Relaxed structures: Pb2HfZrO6

In Pb2HfZrO6, every Zr atom was replaced by Nb, Ru or Sn. Each began in the structure of Pb2HfZrO6, and the atoms and the lattice relaxed within its symmetry.

Pb2HfRuO6 (I4mm), held on the lattice of Pb2HfZrO6, spin-polarized, relaxed in PBEsol (VASP):
{"group": "I4mm", "cell": {"a": 5.811, "c": 8.419}, "sites": [["Hf", "2a", 0, 0, 0.2754], ["O", "2a", 0, 0, 0.0363], ["O", "2a", 0, 0, 0.5555], ["O", "8c", 0.2469, 0.2469, 0.8026], ["Pb", "4b", 0, 0.5, 0.4891], ["Ru", "2a", 0, 0, 0.7881]]}
